Relaxed structures: Sn3Ge2Si

In Sn3Ge2Si, every Ge atom was replaced by C or Pb. Each began in the structure of Sn3Ge2Si, and the atoms and the lattice relaxed within its symmetry.

Sn3Ge2Si (Cm), relaxed in LAK (VASP):
{"group": "Cm", "cell": {"a": 14.517, "b": 4.377, "c": 6.218, "beta": 115.03}, "sites": [["Ge", "2a", 0.3227, 0, 0.3173], ["Ge", "2a", 0.3304, 0.5, 0.1011], ["Si", "2a", 0.1761, 0, 0.4142], ["Sn", "2a", 0.0018, 0, 0.0285], ["Sn", "2a", 0.1764, 0.5, 0.658], ["Sn", "2a", 0.4927, 0, 0.7309]]}

Sn3C2Si (Cm), unstable to distortion according to a learned potential, relaxed in PBEsol (GPAW):
{"group": "Cm", "cell": {"a": 12.8, "b": 2.742, "c": 7.294, "beta": 119.54}, "sites": [["C", "2a", 0.1878, 0, 0.4872], ["C", "2a", 0.2052, 0.5, 0.5845], ["Si", "2a", 0.2562, 0.5, 0.8779], ["Sn", "2a", 0.0052, 0, 0.1696], ["Sn", "2a", 0.0276, 0.5, 0.7908], ["Sn", "2a", 0.318, 0, 0.3399]]}

Sn3Pb2Si (Cm), relaxed in PBEsol (GPAW):
{"group": "Cm", "cell": {"a": 15.175, "b": 4.501, "c": 6.556, "beta": 115.53}, "sites": [["Pb", "2a", 0.3239, 0, 0.2991], ["Pb", "2a", 0.3321, 0.5, 0.5955], ["Si", "2a", 0.1627, 0, 0.9074], ["Sn", "2a", 0.0053, 0.5, 0.2531], ["Sn", "2a", 0.0135, 0, 0.0036], ["Sn", "2a", 0.1625, 0.5, 0.6914]]}

Sn3Pb2Si (Cm), relaxed in LAK (VASP):
{"group": "Cm", "cell": {"a": 15.662, "b": 4.629, "c": 6.781, "beta": 115.57}, "sites": [["Pb", "2a", 0.3238, 0, 0.2973], ["Pb", "2a", 0.3318, 0.5, 0.5963], ["Si", "2a", 0.1616, 0, 0.907], ["Sn", "2a", 0.0063, 0.5, 0.2524], ["Sn", "2a", 0.0146, 0, 0.004], ["Sn", "2a", 0.1618, 0.5, 0.693]]}

Sn3Pb2Si (Cm), held on the lattice of Sn3Ge2Si, relaxed in r2SCAN (VASP):
{"group": "Cm", "cell": {"a": 14.234, "b": 4.291, "c": 6.097, "beta": 115.02}, "sites": [["Pb", "2a", 0.3424, 0, 0.2771], ["Pb", "2a", 0.3722, 0.5, 0.9245], ["Si", "2a", 0.4983, 0.5, 0.4644], ["Sn", "2a", 0.014, 0.5, 0.8146], ["Sn", "2a", 0.1211, 0, 0.2055], ["Sn", "2a", 0.1519, 0.5, 0.564]]}

Sn3Pb2Si (Cm), held on the lattice of Sn3Ge2Si, relaxed in PBEsol (GPAW):
{"group": "Cm", "cell": {"a": 14.183, "b": 4.277, "c": 6.079, "beta": 115.03}, "sites": [["Pb", "2a", 0.3444, 0, 0.2801], ["Pb", "2a", 0.371, 0.5, 0.9241], ["Si", "2a", 0.0012, 0, 0.4698], ["Sn", "2a", 0.0116, 0.5, 0.8176], ["Sn", "2a", 0.1216, 0, 0.1978], ["Sn", "2a", 0.1502, 0.5, 0.5606]]}
